Magnetic moments of Mg8GdIn4 (C2/m)

The starting structure is that of Mg12Nd (I4/mmm), with Nd replaced by Gd, and the Mg on one of its sites replaced by In.

VASP relaxed the atoms and the lattice in PBE+U, with PBE PAW potentials (Mg, In_d, Gd), a 520 eV cutoff, Gaussian smearing of 0.1 eV, U = 6 eV on Gd f and 4×4×4 k-points along the computed cell's own vectors. The spins are collinear and spin–orbit coupling is left out, so no moment has an orbital part. An atom's moment is the part within a sphere round it, so the atoms' moments needn't add up to the cell's. In a test, a search of spin orders like the one below ended with antiparallel spins for three in four known antiferromagnets, and with parallel ones for seven in eight ferromagnets.

Computing times, on virtual CPUs of a shared server
Method | k-points | Work | Runs | Total CPU time
PBE+U (VASP) | 4×4×4 | 1 cell of 26 atoms, relaxed | 9 | 37 h
A total includes any relaxation, mostly from another method's geometry, and further runs for band edges, spin states, other properties or references, whose cells and meshes can differ.

The relaxed crystal lies within 0.1 Å of the higher symmetry I4/mmm. In a test of crystals so near a higher symmetry, about one in twenty had stopped over 1 meV per atom short of its minimum. The PBE+U formation energy is against the pure elements, each relaxed by the same method, and has no fitted corrections. In a test on known compounds, such values lay typically 0.05 eV per atom from measured enthalpies, and over 0.18 in one case of ten. It doesn't show whether the crystal is stable against other compounds.

The crystal is monoclinic (C2/m). Its 26-atom cell in fractional coordinates:
a, b, c = 7.877, 7.877, 11.346 Å; α, β, γ = 73.66°, 71.56°, 97.99°
Mg 0.75 0.5 0.25
Mg 0.25 0 0.25
Mg 0.5 0 0
Mg 0 0.5 0
Mg 0.6494 0.6494 0
Mg 0.1752 0.6495 0.1753
Mg 0.3248 0.3505 0.3247
Mg 0.3506 0.3506 0
Mg 0.25 0.5 0.75
Mg 0.75 0 0.75
Mg 0 0 0.5
Mg 0.5 0.5 0.5
Mg 0.1494 0.6494 0.5
Mg 0.6752 0.6495 0.6753
Mg 0.8248 0.3505 0.8247
Mg 0.8506 0.3506 0.5
In 0.9721 0.2221 0.25
In 0.6391 0.2217 0.1392
In 0.8609 0.7783 0.3608
In 0.5279 0.7779 0.25
In 0.4721 0.2221 0.75
In 0.1391 0.2217 0.6392
In 0.3609 0.7783 0.8608
In 0.0279 0.7779 0.75
Gd 0 0 0
Gd 0.5 0 0.5

Spin moments in μB, in the same order of atoms:
PBE+U: 0.00 0.00 0.00 0.00 0.00 0.00 0.00 0.00 0.00 0.00 0.00 0.00 0.00 0.00 0.00 0.00 0.00 0.00 0.00 0.00 0.00 0.00 0.00 0.00 6.99 −6.99

Net spin moment of the 26-atom cell: PBE+U gives 0.00 μB
Formation energy: PBE+U gives −0.110 eV/atom
Volume: PBE+U gives 23.86 Å³ per atom

In PBE+U the state given has antiparallel spins that cancel, and no gap or one of under 0.1 eV. Its spins started with sizes of 7 μB on Gd. The cell was doubled to hold this order. The crystal was first relaxed from a start with parallel spins, and two other patterns of signs were then tried at that geometry. The lower lay 2 meV per atom of Gd below the first state, so it was relaxed in its turn and is the one given. The first had parallel spins, with a net moment of 14.59 μB for this cell. So small a difference leaves the true order open. The relaxation kept the symmetry of the atoms and their starting spins. Any distortions of under 0.02 Å were then averaged out. The crystal started in the space group I4/mmm and ended in C2/m. That change may belong to this one state at 0 K, and need not be seen in a sample.